Relaxed structures: Mg2GaAl3O8

In Mg2GaAl3O8, one Al atom in 6 (site 3 of 3) was replaced by Si, Ge or Sn. All runs used one cell of 28 atoms, in which the atoms and the lattice relaxed.

Si substituting for Al (site 3 of 3) in Mg2GaAl3O8 (P1), 1 in 6, relaxed in r2SCAN (VASP):
28
Lattice="0.0019 6.1979 -0.0037 -0.5939 -3.1024 5.3354 8.5588 -1.547 0.0551" pbc="T T T"
Al 0.112 0.007 0.002
Al 0.132 3.087 0.009
O 2.895 3.103 0.245
O 2.935 0.003 0.251
Mg 5.648 0.001 0.63
Mg 5.743 3.099 0.627
O 7.729 3.098 0.845
O 7.595 -0.003 0.953
O 0.76 0.118 1.939
O 0.748 2.983 1.945
Ga 2.841 0.002 2.107
Ga 2.896 3.109 2.099
O 4.798 -0.026 2.326
O 4.867 3.116 2.32
Al -0.169 -1.557 2.692
Si -0.216 1.556 2.688
O 2.584 -1.552 3.058
O 2.798 1.562 3.059
Mg 5.38 -1.539 3.317
Mg 5.307 1.534 3.307
O 7.346 -1.443 3.481
O 7.312 1.43 3.475
O 0.534 1.559 4.419
O 0.413 -1.561 4.555
Al 2.569 -1.548 4.798
Al 2.562 1.547 4.777
O 4.441 -1.536 5.01
O 4.453 1.529 5.039

Si substituting for Al (site 3 of 3) in Mg2GaAl3O8 (P1), 1 in 6, relaxed in PBEsol (VASP) (doubtful: it relaxed to a cell whose proportions differ from the given one's by over 8%):
28
Lattice="0.004 6.2309 -0.0076 -0.597 -3.1225 5.3519 8.5395 -1.5524 0.0509" pbc="T T T"
Al 0.116 0.007 0.002
Al 0.141 3.105 0.01
O 2.922 0.005 0.258
O 2.872 3.125 0.251
Mg 5.629 0.005 0.622
Mg 5.73 3.114 0.621
O 7.724 3.115 0.845
O 7.583 -0.002 0.955
O 0.769 0.12 1.943
O 0.756 2.993 1.952
Ga 2.836 0.004 2.112
Ga 2.888 3.121 2.102
O 4.783 -0.029 2.331
O 4.847 3.133 2.321
Al -0.163 -1.566 2.7
Si -0.214 1.564 2.69
O 2.56 -1.561 3.043
O 2.802 1.57 3.057
Mg 5.369 -1.55 3.326
Mg 5.291 1.543 3.314
O 7.34 -1.451 3.49
O 7.299 1.439 3.485
O 0.545 1.568 4.43
O 0.43 -1.573 4.571
Al 2.529 -1.557 4.802
Al 2.543 1.554 4.786
O 4.408 -1.545 5.017
O 4.43 1.532 5.053

Ge substituting for Al (site 3 of 3) in Mg2GaAl3O8 (P1), 1 in 6, spin-polarized, relaxed in r2SCAN (VASP):
28
Lattice="0.0011 6.2796 0.0029 -0.5984 -3.1374 5.4114 8.4278 -1.5685 0.0317" pbc="T T T"
O 3.03 0.012 0.302
O 3.019 3.13 0.293
Mg 5.502 0.002 0.59
Mg 5.502 3.138 0.605
O 7.498 -0.003 0.744
O 7.455 3.142 0.826
O 0.788 -0.059 1.852
O 0.787 3.204 1.853
Ga 2.798 0.006 2.138
Ga 2.776 3.141 2.132
O 4.772 0.014 2.37
O 4.721 3.129 2.36
Ge -0.211 1.55 2.551
Al -0.24 -1.575 2.748
O 2.679 -1.564 3.087
O 2.589 1.57 3.101
Mg 5.236 -1.584 3.342
Mg 5.256 1.586 3.36
O 7.188 -1.708 3.622
O 7.187 1.73 3.64
O 0.584 -1.567 4.657
Al 2.472 -1.566 4.85
O 0.554 1.575 4.828
Al 2.454 1.573 4.879
O 4.377 -1.566 5.05
O 4.357 1.572 5.052
Al -0.48 0.045 5.382
Al -0.48 3.105 5.378

Ge substituting for Al (site 3 of 3) in Mg2GaAl3O8 (P1), 1 in 6, spin-polarized, relaxed in PBEsol (VASP) (doubtful):
28
Lattice="0.0009 6.2928 0.0001 -0.6037 -3.1464 5.4169 8.4438 -1.572 0.0258" pbc="T T T"
Al 0.105 -0.003 0.004
Al 0.1 3.15 0.002
O 3.008 0.002 0.29
O 3.003 3.147 0.283
Mg 5.537 -0.002 0.59
Mg 5.52 3.149 0.601
O 7.524 -0.002 0.709
O 7.476 3.151 0.814
O 0.8 -0.093 1.863
O 0.798 3.242 1.86
Ga 2.794 -0.004 2.128
Ga 2.775 3.153 2.124
O 4.772 0.01 2.36
O 4.725 3.134 2.352
Al -0.21 -1.572 2.732
Ge -0.214 1.566 2.708
O 2.711 -1.569 3.092
O 2.592 1.571 3.078
Mg 5.224 -1.588 3.347
Mg 5.262 1.587 3.347
O 7.199 -1.685 3.612
O 7.214 1.69 3.617
O 0.579 -1.572 4.643
O 0.524 1.574 4.745
Al 2.471 -1.572 4.854
Al 2.468 1.574 4.862
O 4.36 1.574 5.045
O 4.372 -1.573 5.069

Sn substituting for Al (site 3 of 3) in Mg2GaAl3O8 (P1), 1 in 6, relaxed in r2SCAN (VASP):
28
Lattice="0.061 6.3425 -0.0523 -0.63 -3.2229 5.56 8.3642 -1.5045 0.038" pbc="T T T"
Al 8.371 4.613 0.087
O 2.95 0.095 0.29
O 3.13 3.265 0.311
Mg 5.384 3.222 0.549
O 7.326 3.16 0.506
Mg 5.506 0.043 0.577
O 7.511 -0.012 0.643
O 0.752 -0.259 1.892
O 0.802 3.357 1.88
Ga 2.776 -0.006 2.15
Ga 2.783 3.194 2.15
O 4.769 0.031 2.388
O 4.738 3.124 2.38
Sn -0.199 1.547 2.755
Al -0.109 -1.597 3.066
O 2.481 1.582 3.119
O 2.758 -1.559 3.181
Mg 5.122 -1.606 3.417
Mg 5.292 1.61 3.413
O 7.083 -1.738 3.716
O 7.234 1.824 3.809
O 0.687 -1.342 4.71
O 0.556 1.545 4.912
Al 2.486 -1.541 4.977
Al 2.45 1.606 4.958
O 4.328 1.616 5.084
O 4.334 -1.623 5.175
Al -0.532 -0.037 5.505

Sn substituting for Al (site 3 of 3) in Mg2GaAl3O8 (P1), 1 in 6, relaxed in PBEsol (VASP) (doubtful: it relaxed to a cell whose proportions differ from the given one's by over 8%):
28
Lattice="0.0081 6.319 -0.0048 -0.6036 -3.1644 5.5517 8.4117 -1.569 0.0298" pbc="T T T"
Al 0.039 3.226 0.011
Al 0.046 6.24 0.023
O 3.027 0.008 0.34
O 3.054 3.173 0.317
O 7.374 3.17 0.532
Mg 5.488 -0.008 0.592
Mg 5.429 3.175 0.572
O 7.497 -0.003 0.661
O 0.776 -0.21 1.901
O 0.78 3.363 1.889
Ga 2.791 -0.017 2.186
Ga 2.771 3.184 2.168
O 4.785 0.011 2.419
O 4.722 3.143 2.388
Sn -0.22 1.571 2.77
Al -0.086 -1.577 3.033
O 2.505 1.58 3.137
O 2.717 -1.574 3.2
Mg 5.202 -1.609 3.437
Mg 5.27 1.607 3.423
O 7.176 -1.764 3.747
O 7.211 1.783 3.756
O 0.64 -1.559 4.791
O 0.564 1.579 4.911
Al 2.497 -1.579 5
Al 2.456 1.588 4.981
O 4.329 1.599 5.105
O 4.364 -1.6 5.173
